Relaxed structures: K3NaCu2As2

In K3NaCu2As2, one Na atom in 4 was replaced by Mg, Cd or Pb. All runs used one cell of 32 atoms, in which the atoms and the lattice relaxed.

K3NaCu2As2 (Pm), relaxed in r2SCAN:
{"group": "Pm", "cell": {"a": 6.054, "b": 5.628, "c": 6.355, "beta": 104.32}, "sites": [["As", "1a", 0.7737, 0, 0.4513], ["As", "1b", 0.3258, 0.5, 0.9381], ["Cu", "2c", 0.5356, 0.2442, 0.1979], ["K", "1a", 0.3416, 0, 0.6759], ["K", "1a", 0.985, 0, 0.9996], ["K", "1b", 0.0712, 0.5, 0.3659], ["Na", "1b", 0.6999, 0.5, 0.6716]]}

K3NaCu2As2 (Pm), relaxed in PBEsol:
{"group": "Pm", "cell": {"a": 6.018, "b": 5.591, "c": 6.296, "beta": 104.54}, "sites": [["As", "1a", 0.7764, 0, 0.4515], ["As", "1b", 0.3215, 0.5, 0.9359], ["Cu", "2c", 0.5349, 0.2449, 0.1977], ["K", "1a", 0.3445, 0, 0.6754], ["K", "1a", 0.9857, 0, 0.0003], ["K", "1b", 0.0696, 0.5, 0.365], ["Na", "1b", 0.7009, 0.5, 0.6746]]}

Mg substituting for Na in K3NaCu2As2 (Pm), 1 in 4, relaxed in r2SCAN:
32
Lattice="-4.574 5.6002 -6.2221 4.574 5.6002 6.2221 7.584 0 -6.0974" pbc="T T T"
As 3.519 5.977 -9.027
Cu 4.566 4.536 -7.508
Cu 4.716 7.111 -7.331
As 5.116 2.8 -6.088
K 1.63 5.703 -6.139
As 5.728 8.4 -5.662
Na 8.865 8.4 -4.311
K 5.055 0.094 -4.229
Na 2.644 2.8 -4.249
K 5.055 5.507 -4.229
K -1.039 5.543 -4.101
Na 3.165 8.4 -3.921
Mg 9.093 2.8 -3.582
As 8.093 5.224 -2.805
As 2.136 5.601 -2.778
K 0.066 2.8 -2.246
K 5.847 2.8 -2.204
K 0.264 8.4 -2.209
K 6.396 8.4 -2.122
Cu 9.14 6.665 -1.286
Cu 3.195 6.924 -1.164
Cu 3.195 9.877 -1.164
Cu 3 1.365 -1.116
Cu 9.289 4.089 -1.109
Cu 3 4.235 -1.116
K 0.134 0.169 0.01
K 0.134 5.431 0.01
K 6.204 5.498 0.083
As 4.078 8.4 0.4
As 3.579 2.8 0.615
K 3.535 5.658 2.121
As 6.71 5.599 3.444

Mg substituting for Na in K3NaCu2As2 (Pm), 1 in 4, relaxed in PBEsol:
32
Lattice="-4.5285 5.5641 -6.1492 4.5285 5.5641 6.1492 7.5533 0 -6.0588" pbc="T T T"
As 3.511 5.908 -8.956
Cu 4.568 4.483 -7.443
Cu 4.69 7.056 -7.275
K 1.632 5.653 -6.092
As 5.157 2.782 -6.008
As 5.699 8.346 -5.622
Na 2.657 2.782 -4.213
K 5.015 5.484 -4.196
Na 8.845 8.346 -4.248
K -1.034 5.511 -4.059
Na 3.114 8.346 -3.927
Mg 9.033 2.782 -3.597
As 8.039 5.22 -2.807
As 2.115 5.574 -2.762
K 0.095 2.782 -2.214
K 5.851 2.782 -2.195
K 0.258 8.346 -2.182
K 6.331 8.346 -2.133
Cu 9.097 6.645 -1.294
Cu 3.179 6.892 -1.159
Cu 3.179 9.8 -1.159
Cu 2.998 1.354 -1.119
Cu 9.218 4.072 -1.126
Cu 2.998 4.211 -1.119
K 0.137 0.144 0.003
K 0.137 5.42 0.003
K 6.161 5.475 0.058
As 4.073 8.346 0.406
As 3.588 2.782 0.601
K 9.543 5.644 1.953
K 3.495 5.617 2.09
As 6.643 5.554 3.388

Mg substituting for Na in K3NaCu2As2 (Pm), 1 in 4, relaxed in HSE06:
32
Lattice="-4.6218 5.6785 -6.2285 4.6218 5.6785 6.2285 7.6385 0 -6.0854" pbc="T T T"
As 3.543 6.064 -8.99
Cu 4.569 4.531 -7.517
Cu 4.746 7.212 -7.292
K 1.619 5.773 -6.125
As 5.218 2.839 -6.05
As 5.793 8.518 -5.626
Na 2.699 2.839 -4.278
K 5.076 5.597 -4.197
K -1.075 5.624 -4.099
Na 3.193 8.518 -3.95
Mg 9.199 2.839 -3.558
As 8.164 5.293 -2.761
As 2.132 5.685 -2.77
K 0.083 2.839 -2.289
K 5.932 2.839 -2.226
K 0.267 8.518 -2.225
K 6.42 8.518 -2.145
Cu 9.191 6.826 -1.289
Cu 3.203 7.047 -1.168
Cu 3.203 9.989 -1.168
Cu 3.006 1.408 -1.125
Cu 9.368 4.145 -1.064
Cu 3.006 4.27 -1.125
K 0.135 0.18 0.025
K 0.135 5.499 0.025
K 6.24 5.584 0.104
As 4.126 8.518 0.411
As 3.622 2.839 0.626
Na 1.297 8.518 1.744
K 9.697 5.76 2.031
K 3.546 5.734 2.13
As 6.754 5.672 3.458

Cd substituting for Na in K3NaCu2As2 (Pm), 1 in 4, relaxed in r2SCAN:
32
Lattice="-4.6287 5.592 -6.1975 4.6287 5.592 6.1975 7.6562 0 -6.0567" pbc="T T T"
As 3.537 5.471 -8.92
Cu 4.644 6.904 -7.426
Cu 4.587 4.15 -7.33
K 1.596 5.578 -6.128
As 5.439 8.388 -5.81
As 5.538 2.796 -5.707
K 5.06 5.624 -4.163
Na 2.932 2.796 -4.104
K -1.078 5.564 -4.105
Na 2.863 8.388 -4.071
Na 9.008 8.388 -4.053
Cd 9.41 2.796 -3.537
As 2.087 5.572 -2.765
As 8.165 5.713 -2.722
K 0.093 2.796 -2.31
K 6.289 2.796 -2.29
K 6.166 8.388 -2.258
K 0.22 8.388 -2.056
Cu 3.132 1.375 -1.19
Cu 3.132 4.217 -1.19
Cu 9.272 4.28 -1.229
Cu 3.147 6.919 -1.184
Cu 3.147 9.857 -1.184
Cu 9.216 7.034 -1.132
K 0.179 0.25 0.088
K 0.179 5.342 0.088
K 6.225 5.606 0.069
As 4.01 8.388 0.387
As 3.911 2.796 0.471
K 9.688 5.56 2.035
K 3.551 5.62 2.092
As 6.716 5.612 3.432

Cd substituting for Na in K3NaCu2As2 (Pm), 1 in 4, relaxed in PBEsol:
32
Lattice="-4.5825 5.5354 -6.1441 4.5825 5.5354 6.1441 7.6048 0 -6.0233" pbc="T T T"
As 3.511 5.471 -8.867
Cu 4.57 4.134 -7.3
Cu 4.633 6.852 -7.343
K 1.587 5.542 -6.088
As 5.509 2.768 -5.692
As 5.479 8.303 -5.739
Na 2.891 2.768 -4.121
K -1.08 5.505 -4.062
K 5.019 5.555 -4.142
Na 8.924 8.303 -4.071
Na 2.889 8.303 -4.037
Cd 9.303 2.768 -3.515
As 2.07 5.526 -2.761
As 8.094 5.6 -2.723
K 0.108 2.768 -2.292
K 6.206 2.768 -2.281
K 6.154 8.303 -2.227
K 0.22 8.303 -2.063
Cu 3.096 1.362 -1.187
Cu 3.096 4.173 -1.187
Cu 9.216 4.219 -1.199
Cu 3.136 6.858 -1.18
Cu 9.152 6.937 -1.156
Cu 3.136 9.749 -1.18
K 0.19 0.249 0.08
K 0.19 5.287 0.08
K 6.17 5.529 0.056
As 4.011 8.303 0.395
As 3.821 2.768 0.499
K 9.601 5.515 2.002
K 3.503 5.566 2.082
As 6.652 5.545 3.384

Cd substituting for Na in K3NaCu2As2 (Pm), 1 in 4, relaxed in HSE06:
32
Lattice="-4.721 5.6985 -6.1502 4.721 5.6985 6.1502 7.7735 0 -5.9841" pbc="T T T"
As 3.563 5.618 -8.788
Cu 4.685 7.112 -7.335
Cu 4.653 4.24 -7.241
K 1.564 5.691 -6.048
As 5.66 2.849 -5.657
As 5.617 8.548 -5.723
Na 3.009 2.849 -4.11
K 5.104 5.721 -4.095
Na 2.988 8.548 -4.067
K -1.144 5.66 -4.039
Na 9.189 8.548 -4.005
Cd 9.514 2.849 -3.653
As 2.106 5.691 -2.717
As 8.284 5.779 -2.638
K 0.17 2.849 -2.274
K 6.421 2.849 -2.283
K 6.327 8.548 -2.222
K 0.225 8.548 -2.131
Cu 3.166 1.401 -1.16
Cu 3.166 4.298 -1.16
Cu 9.406 4.285 -1.185
Cu 3.179 7.086 -1.156
Cu 3.179 10.009 -1.156
Cu 9.374 7.157 -1.091
K 0.131 0.183 0.086
K 0.131 5.515 0.086
K 6.285 5.706 0.102
As 4.116 8.548 0.412
As 4.015 2.849 0.478
K 3.577 5.737 2.111
K 9.825 5.676 2.055
As 6.827 5.706 3.433

Pb substituting for Na in K3NaCu2As2 (Pm), 1 in 4, relaxed in r2SCAN:
32
Lattice="-4.6912 5.591 -6.1392 4.6912 5.591 6.1392 7.7318 0 -5.9747" pbc="T T T"
As 3.601 5.575 -8.899
Cu 4.693 7.038 -7.421
Cu 4.606 4.267 -7.28
K 1.711 5.592 -6.034
K 7.682 0.045 -5.947
K 7.682 5.546 -5.947
As 5.317 2.796 -5.67
As 5.487 8.387 -5.679
K -1.027 5.552 -4.057
Na 2.777 2.796 -3.992
K 5.031 5.595 -4.024
Na 2.894 8.387 -3.961
As 8.292 5.607 -2.76
As 2.081 5.567 -2.595
K 6.335 2.796 -2.289
K 0.142 8.387 -2.158
K 6.368 8.387 -2.225
K 0.137 2.796 -2.001
Cu 9.384 4.144 -1.282
Cu 3.229 1.386 -1.088
Cu 3.229 4.205 -1.088
Cu 3.214 6.946 -1.094
Cu 9.297 6.915 -1.141
Cu 3.214 9.827 -1.094
K 6.402 5.59 0.105
As 4.222 8.387 0.423
As 4.265 2.796 0.467
Pb 1.563 2.796 1.969
Na 1.537 8.387 1.966
K 3.664 5.63 2.082
K 9.722 5.587 2.115
As 6.772 5.615 3.544

Pb substituting for Na in K3NaCu2As2 (Pm), 1 in 4, relaxed in PBEsol:
32
Lattice="-4.6301 5.5515 -6.0811 4.6301 5.5515 6.0811 7.6698 0 -5.9477" pbc="T T T"
As 3.57 5.557 -8.837
Cu 4.673 6.992 -7.354
Cu 4.592 4.249 -7.232
K 1.691 5.562 -5.998
K 7.65 0.036 -5.931
K 7.65 5.515 -5.931
As 5.338 2.776 -5.643
As 5.498 8.327 -5.63
Na 2.772 2.776 -4.003
K -1.031 5.51 -4.018
K 4.991 5.551 -4.022
Na 2.898 8.327 -3.948
As 8.2 5.546 -2.756
As 2.067 5.531 -2.601
K 6.246 2.776 -2.252
K 0.151 8.327 -2.153
K 6.314 8.327 -2.202
K 0.151 2.776 -2.014
Cu 9.303 4.111 -1.273
Cu 9.222 6.854 -1.151
Cu 3.184 1.378 -1.083
Cu 3.184 4.173 -1.083
Cu 3.192 6.9 -1.098
Cu 3.192 9.754 -1.098
K 6.321 5.541 0.083
As 4.188 8.327 0.427
As 4.188 2.776 0.49
Na 1.487 8.327 1.937
Pb 1.491 2.776 1.959
K 3.599 5.593 2.063
K 9.622 5.552 2.059
As 6.697 5.572 3.48

Pb substituting for Na in K3NaCu2As2 (Pm), 1 in 4, relaxed in HSE06:
32
Lattice="-4.7599 5.6793 -6.1479 4.7599 5.6793 6.1479 7.7998 0 -5.9486" pbc="T T T"
As 3.618 5.7 -8.851
Cu 4.631 4.32 -7.261
Cu 4.715 7.151 -7.339
K 1.677 5.69 -6.018
K 7.763 0.029 -5.909
K 7.763 5.651 -5.909
As 5.41 2.84 -5.661
As 5.586 8.519 -5.627
Na 2.831 2.84 -4.031
K -1.068 5.63 -4.04
K 5.059 5.678 -4.007
Na 2.968 8.519 -3.982
As 8.378 5.659 -2.703
As 2.088 5.664 -2.6
K 6.427 2.84 -2.292
K 0.141 8.519 -2.186
K 6.456 8.519 -2.217
K 0.163 2.84 -2.028
Cu 9.475 4.207 -1.191
Cu 3.223 1.411 -1.083
Cu 3.223 4.269 -1.083
Cu 9.391 7.038 -1.114
Cu 3.224 7.072 -1.091
Cu 3.224 9.966 -1.091
K 6.437 5.669 0.13
As 4.265 8.519 0.43
As 4.276 2.84 0.478
Pb 1.603 2.84 1.926
Na 1.574 8.519 1.959
K 3.692 5.729 2.108
K 9.819 5.681 2.141
As 6.848 5.695 3.548
